Relaxed structures: Hf3ZrS8

In a sheet of Hf3ZrS8, a fraction x of the S atoms was replaced by Se. Every composition used one cell of 12 atoms with 8 of these sites, and the atoms and the in-plane lattice relaxed.

A sheet of Hf3ZrS8, relaxed in r2SCAN (VASP):
12
Lattice="3.6523 0 0 0 12.6485 0 0 0 15.923" pbc="T T F"
S 1.826 1.029 6.525
S 0 4.247 6.525
S 1.826 7.383 6.54
S 0 10.531 6.532
Zr 1.826 3.162 7.962
Hf 0 6.337 7.969
Hf 1.826 9.487 7.962
Hf 0 12.636 7.954
S 0 2.078 9.398
S 1.826 5.295 9.398
S 0 8.442 9.391
S 1.826 11.59 9.383

A sheet of Hf3ZrS8, relaxed in rev-vdW-DF2 (CP2K):
12
Lattice="3.6266 0 0 0 12.5565 0 0 0 15.923" pbc="T T F"
S 1.813 1.022 6.498
S 0 4.216 6.497
S 1.813 7.328 6.515
S 0 10.454 6.507
Zr 1.813 3.139 7.962
Hf 0 6.289 7.97
Hf 1.813 9.418 7.962
Hf 0 12.546 7.953
S 0 2.062 9.426
S 1.813 5.257 9.425
S 0 8.381 9.416
S 1.813 11.507 9.408

A sheet of Hf3ZrSeS7, relaxed in r2SCAN (VASP):
12
Lattice="3.6682 0 0 0 12.6983 0 0 0 15.9429" pbc="T T F"
Se 1.834 7.419 6.358
S 1.834 1.031 6.58
S 0 4.223 6.564
S 0 10.609 6.564
Zr 1.834 3.164 8.005
Hf 0 6.341 7.974
Hf 1.834 9.547 7.974
Hf 0 12.692 8.007
S 0 2.088 9.447
S 1.834 5.334 9.397
S 0 8.464 9.368
S 1.834 11.629 9.42

A sheet of Hf3ZrSeS7, relaxed in PBE (GPAW):
12
Lattice="3.6753 0 0 0 12.7172 0 0 0 15.9429" pbc="T T F"
Se 1.838 7.429 6.334
S 0 4.221 6.549
S 0 10.622 6.547
S 1.838 1.04 6.561
Hf 0 0 8.008
Zr 1.838 3.17 7.998
Hf 0 6.347 7.977
Hf 1.838 9.56 7.98
S 1.838 5.328 9.412
S 0 8.473 9.394
S 1.838 11.652 9.442
S 0 2.105 9.454

A sheet of Hf3ZrSeS7, relaxed in rev-vdW-DF2 (CP2K):
12
Lattice="3.6438 0 0 0 12.6079 0 0 0 15.9429" pbc="T T F"
Se 1.822 7.368 6.32
S 0 4.189 6.535
S 0 10.536 6.542
S 1.822 1.021 6.557
Zr 1.822 3.142 8.006
Hf 0 6.295 7.97
Hf 1.822 9.478 7.975
Hf 0 12.604 8.014
S 1.822 5.299 9.419
S 0 8.402 9.394
S 1.822 11.545 9.448
S 0 2.075 9.477

A sheet of Hf3ZrSe5S3, relaxed in r2SCAN (VASP):
12
Lattice="3.7287 0 0 0 12.9057 0 0 0 16.0231" pbc="T T F"
Se 0 4.344 6.436
Se 0 10.73 6.385
S 1.864 1.058 6.585
S 1.864 7.526 6.65
Zr 1.864 3.203 7.999
Hf 0 6.488 8.025
Hf 1.864 9.692 7.989
Hf 0 12.889 7.957
S 1.864 11.829 9.347
Se 0 2.091 9.585
Se 1.864 5.382 9.596
Se 0 8.659 9.584

A sheet of Hf3ZrSe5S3, relaxed in PBE (GPAW):
12
Lattice="3.7337 0 0 0 12.913 0 0 0 16.0231" pbc="T T F"
Se 0 4.336 6.41
Se 0 10.74 6.364
S 1.867 1.065 6.57
S 1.867 7.529 6.627
Zr 1.867 3.203 7.99
Hf 0 6.485 8.019
Hf 1.867 9.697 7.992
Hf 0 12.901 7.964
S 1.867 11.84 9.375
Se 0 2.11 9.602
Se 1.867 5.373 9.615
Se 0 8.657 9.612

A sheet of Hf3ZrSe5S3, relaxed in rev-vdW-DF2 (CP2K):
12
Lattice="3.7081 0 0 0 12.8223 0 0 0 16.0231" pbc="T T F"
Se 0 10.662 6.341
Se 0 4.316 6.407
S 1.854 1.057 6.558
S 1.854 7.468 6.628
Zr 1.854 3.183 8.005
Hf 0 6.443 8.034
Hf 1.854 9.628 7.975
Hf 0 12.806 7.951
S 1.854 11.753 9.363
Se 0 2.071 9.622
Se 1.854 5.346 9.643
Se 0 8.614 9.612

A sheet of Hf3ZrSe6S2, relaxed in r2SCAN (VASP):
12
Lattice="3.7462 0 0 0 12.958 0 0 0 16.0432" pbc="T T F"
Se 1.873 1.077 6.406
Se 0 10.734 6.417
Se 0 4.395 6.475
S 1.873 7.549 6.704
Zr 1.873 3.24 8.022
Hf 1.873 9.719 8.022
Hf 0 12.917 7.963
Hf 0 6.52 8.08
S 1.873 11.889 9.339
Se 0 2.084 9.568
Se 1.873 5.402 9.637
Se 0 8.703 9.626

A sheet of Hf3ZrSe6S2, relaxed in PBE (GPAW):
12
Lattice="3.7503 0 0 0 12.9635 0 0 0 16.0432" pbc="T T F"
Se 1.875 1.087 6.386
Se 0 10.745 6.393
Se 0 4.382 6.452
S 1.875 7.549 6.677
Zr 1.875 3.241 8.022
Hf 1.875 9.723 8.022
Hf 0 12.93 7.971
Hf 0 6.516 8.072
S 1.875 11.897 9.366
Se 0 2.1 9.591
Se 1.875 5.395 9.657
Se 0 8.7 9.65

A sheet of Hf3ZrSe6S2, relaxed in rev-vdW-DF2 (CP2K):
12
Lattice="3.7271 0 0 0 12.8794 0 0 0 16.0432" pbc="T T F"
Se 1.864 1.074 6.367
Se 0 4.372 6.441
Se 0 10.664 6.382
S 1.864 7.499 6.683
Zr 1.864 3.22 8.022
Hf 1.864 9.66 8.022
Hf 0 12.84 7.959
Hf 0 6.48 8.084
S 1.864 11.821 9.36
Se 0 2.068 9.602
Se 1.864 5.366 9.676
Se 0 8.656 9.661

A sheet of Hf3ZrSe8, relaxed in r2SCAN (VASP):
12
Lattice="3.7797 0 0 0 13.0817 0 0 0 16.0833" pbc="T T F"
Se 1.89 1.066 6.485
Se 0 4.389 6.483
Se 1.89 7.634 6.499
Se 0 10.893 6.493
Zr 1.89 3.271 8.042
Hf 0 6.551 8.048
Hf 1.89 9.811 8.042
Hf 0 13.072 8.036
Se 0 2.152 9.6
Se 1.89 5.475 9.598
Se 0 8.73 9.59
Se 1.89 11.989 9.584

A sheet of Hf3ZrSe8, relaxed in PBE (GPAW):
12
Lattice="3.782 0 0 0 13.0784 0 0 0 16.0833" pbc="T T F"
Se 1.891 1.075 6.461
Se 0 4.377 6.462
Se 1.891 7.63 6.47
Se 0 10.893 6.465
Zr 1.891 3.27 8.042
Hf 0 6.544 8.046
Hf 1.891 9.809 8.042
Hf 0 13.074 8.037
Se 0 2.163 9.621
Se 1.891 5.464 9.622
Se 0 8.725 9.618
Se 1.891 11.988 9.614

A sheet of Hf3ZrSe8, relaxed in rev-vdW-DF2 (CP2K):
12
Lattice="3.7622 0 0 0 13.0133 0 0 0 16.0833" pbc="T T F"
Se 1.881 1.063 6.446
Se 0 4.367 6.45
Se 1.881 7.592 6.469
Se 0 10.834 6.457
Zr 1.881 3.254 8.042
Hf 1.881 9.76 8.042
Hf 0 13.005 8.03
Hf 0 6.515 8.053
Se 0 2.14 9.634
Se 1.881 5.444 9.637
Se 0 8.686 9.626
Se 1.881 11.929 9.615
